Relaxed structures: TiMo4S8Se2

In a sheet of TiMo4S8Se2, one Mo atom in 8 (site 2 of 4) was replaced by Fe, W or Re. All runs used one cell of 30 atoms, in which the atoms and the in-plane lattice relaxed.

A sheet of TiMo4S8Se2, relaxed in PBEsol:
30
Lattice="-1.5919 -13.873 0 6.3719 -0.0005 0 0 0 16.312" pbc="T T F"
S 0.001 -9.305 6.499
S 3.186 -9.305 6.499
S 1.594 -6.547 6.502
S 4.78 -6.547 6.502
S 1.594 -12.019 6.581
S 4.78 -12.019 6.581
S 0.001 -3.646 6.583
S 3.187 -3.647 6.583
S 1.593 -0.858 6.558
S 4.779 -0.859 6.558
Mo 1.594 -8.401 8.046
Mo 4.779 -8.401 8.046
Ti 0 -5.608 8.006
Ti 3.186 -5.608 8.006
Mo 1.594 -13.851 8.116
Mo 4.78 -13.851 8.116
Mo 0.001 -11.083 8.102
Mo 3.187 -11.083 8.102
Mo 1.594 -2.692 8.093
Mo 4.78 -2.692 8.093
S 1.594 -6.525 9.544
S 4.779 -6.525 9.544
S 0 -9.24 9.622
S 3.186 -9.24 9.622
S 1.593 -0.883 9.652
S 4.779 -0.884 9.652
Se 1.594 -11.999 9.821
Se 4.78 -12 9.821
Se 0 -3.705 9.754
Se 3.186 -3.705 9.754

A sheet of TiMo4S8Se2, relaxed in HSE06:
30
Lattice="-1.6079 -13.9685 0 6.4014 0.0035 0 0 0 16.312" pbc="T T F"
S -0.009 -9.377 6.505
S 3.191 -9.375 6.505
S 1.598 -6.598 6.515
S 4.798 -6.596 6.515
S 1.594 -12.102 6.592
S 4.794 -12.1 6.592
S 0.003 -3.658 6.605
S 3.203 -3.656 6.605
S 1.603 -0.857 6.567
S 4.803 -0.855 6.567
Mo 1.591 -8.479 8.042
Mo 4.792 -8.477 8.042
Ti -0.009 -5.659 8.014
Ti 3.191 -5.658 8.014
Mo 1.594 -13.941 8.115
Mo 4.795 -13.939 8.115
Mo -0.007 -11.16 8.099
Mo 3.194 -11.158 8.099
Mo 1.605 -2.686 8.1
Mo 4.805 -2.685 8.1
S 1.597 -6.587 9.532
S 4.797 -6.585 9.532
S -0.009 -9.312 9.605
S 3.191 -9.31 9.605
S 1.602 -0.875 9.643
S 4.803 -0.873 9.643
Se 0 -3.708 9.742
Se 3.201 -3.707 9.742
Se 1.594 -12.079 9.802
Se 4.794 -12.077 9.802

Fe substituting for Mo (site 2 of 4) in a sheet of TiMo4S8Se2, 1 in 8, relaxed in PBEsol:
30
Lattice="-1.5943 -13.7317 0 6.3763 0.0001 0 0 0 16.312" pbc="T T F"
S 4.782 -6.491 6.491
S 1.594 -11.889 6.554
S 4.781 -11.855 6.57
S 0.086 -9.124 6.564
S 3.102 -9.124 6.563
S 1.594 -6.545 6.567
S 0.005 -3.651 6.591
S 3.183 -3.648 6.592
S 1.589 -0.863 6.562
S 4.787 -0.87 6.56
Fe 1.594 -8.31 8.045
Mo 4.781 -8.292 8.041
Ti -0.003 -5.594 8.035
Ti 3.192 -5.592 8.035
Mo 1.595 -13.705 8.107
Mo 4.781 -13.69 8.109
Mo 0.022 -10.943 8.085
Mo 3.166 -10.942 8.085
Mo 1.592 -2.696 8.094
Mo 4.784 -2.706 8.094
S 0.084 -9.075 9.538
S 3.103 -9.075 9.539
S 1.594 -6.548 9.509
S 4.782 -6.49 9.583
S 1.59 -0.879 9.638
S 4.786 -0.886 9.639
Se 1.594 -11.864 9.817
Se 4.781 -11.826 9.81
Se 0.004 -3.69 9.769
Se 3.184 -3.686 9.769

Fe substituting for Mo (site 2 of 4) in a sheet of TiMo4S8Se2, 1 in 8, relaxed in HSE06:
30
Lattice="-1.5988 -13.8259 0 6.4045 -0.0011 0 0 0 16.312" pbc="T T F"
S 4.815 -6.556 6.503
S 1.607 -11.972 6.567
S 4.805 -11.951 6.588
S 0.072 -9.214 6.564
S 3.134 -9.2 6.576
S 1.595 -6.588 6.582
S 0.007 -3.667 6.588
S 3.197 -3.644 6.613
S 1.598 -0.861 6.572
S 4.807 -0.872 6.574
Fe 1.588 -8.39 8.043
Mo 4.82 -8.376 8.038
Ti -0.013 -5.576 8.033
Ti 3.198 -5.636 8.028
Mo 1.605 -13.791 8.111
Mo 4.805 -13.792 8.112
Mo 0.025 -11.025 8.088
Mo 3.184 -11.024 8.088
Mo 1.609 -2.695 8.1
Mo 4.799 -2.711 8.1
S 0.071 -9.159 9.535
S 3.134 -9.145 9.523
S 1.599 -6.592 9.485
S 4.81 -6.553 9.561
S 1.598 -0.876 9.635
S 4.807 -0.887 9.632
Se 3.197 -3.686 9.75
Se 1.606 -11.944 9.808
Se 4.805 -11.922 9.794
Se 0.005 -3.711 9.767

W substituting for Mo (site 2 of 4) in a sheet of TiMo4S8Se2, 1 in 8, relaxed in PBEsol:
30
Lattice="-1.5922 -13.8753 0 6.3733 -0.0005 0 0 0 16.312" pbc="T T F"
S 0 -9.305 6.496
S 3.188 -9.305 6.497
S 1.595 -6.551 6.507
S 4.781 -6.543 6.501
S 1.594 -12.024 6.582
S 4.781 -12.021 6.581
S 0.001 -3.647 6.581
S 3.187 -3.647 6.581
S 1.593 -0.86 6.558
S 4.78 -0.861 6.558
W 1.593 -8.406 8.046
Mo 4.782 -8.393 8.047
Ti -0.007 -5.603 8.008
Ti 3.193 -5.602 8.007
Mo 1.594 -13.855 8.115
Mo 4.781 -13.853 8.115
Mo 0.002 -11.087 8.102
Mo 3.187 -11.088 8.102
Mo 1.594 -2.695 8.092
Mo 4.781 -2.696 8.092
S 1.594 -6.528 9.54
S 4.781 -6.521 9.546
S 0.001 -9.241 9.625
S 3.187 -9.241 9.624
S 1.592 -0.885 9.65
S 4.78 -0.886 9.65
Se 1.594 -12.005 9.82
Se 4.781 -12.003 9.82
Se 0 -3.704 9.755
Se 3.187 -3.704 9.755

W substituting for Mo (site 2 of 4) in a sheet of TiMo4S8Se2, 1 in 8, relaxed in HSE06:
30
Lattice="-1.6083 -13.9718 0 6.4034 0.0034 0 0 0 16.312" pbc="T T F"
S -0.008 -9.377 6.502
S 3.192 -9.376 6.502
S 1.598 -6.604 6.518
S 4.8 -6.592 6.515
S 1.594 -12.108 6.592
S 4.796 -12.102 6.592
S 0.003 -3.659 6.604
S 3.204 -3.657 6.604
S 1.603 -0.858 6.568
S 4.805 -0.857 6.568
W 1.592 -8.484 8.042
Mo 4.794 -8.471 8.043
Ti -0.016 -5.657 8.014
Ti 3.198 -5.655 8.014
Mo 1.595 -13.946 8.114
Mo 4.797 -13.942 8.114
Mo -0.006 -11.165 8.1
Mo 3.194 -11.163 8.1
Mo 1.605 -2.689 8.099
Mo 4.807 -2.688 8.099
S 1.597 -6.591 9.531
S 4.799 -6.581 9.534
S -0.008 -9.313 9.61
S 3.192 -9.311 9.61
S 1.602 -0.876 9.642
S 4.805 -0.875 9.642
Se 0 -3.709 9.742
Se 3.202 -3.707 9.742
Se 1.595 -12.085 9.801
Se 4.796 -12.08 9.801

Re substituting for Mo (site 2 of 4) in a sheet of TiMo4S8Se2, 1 in 8, spin-polarized, relaxed in PBEsol:
30
Lattice="-1.5918 -13.857 0 6.3576 0.0011 0 0 0 16.312" pbc="T T F"
S 0.014 -9.266 6.508
S 3.162 -9.265 6.508
S 1.588 -6.549 6.51
S 4.766 -6.528 6.5
S 1.588 -0.856 6.547
S 4.77 -0.858 6.546
S 1.588 -11.999 6.564
S 4.766 -11.985 6.57
S 0.001 -3.671 6.603
S 3.177 -3.669 6.604
Re 1.587 -8.373 8.047
Mo 4.767 -8.371 8.046
Ti -0.002 -5.659 8.039
Ti 3.178 -5.658 8.039
Mo 1.588 -13.828 8.103
Mo 4.766 -13.821 8.104
Mo 0.006 -11.058 8.09
Mo 3.169 -11.057 8.09
Mo 1.588 -2.684 8.087
Mo 4.768 -2.686 8.088
S 0.012 -9.217 9.604
S 3.163 -9.216 9.604
S 1.588 -6.551 9.574
S 4.766 -6.533 9.586
S 1.588 -0.874 9.642
S 4.77 -0.875 9.642
Se 0 -3.701 9.746
Se 3.177 -3.698 9.746
Se 1.588 -11.983 9.813
Se 4.766 -11.969 9.808
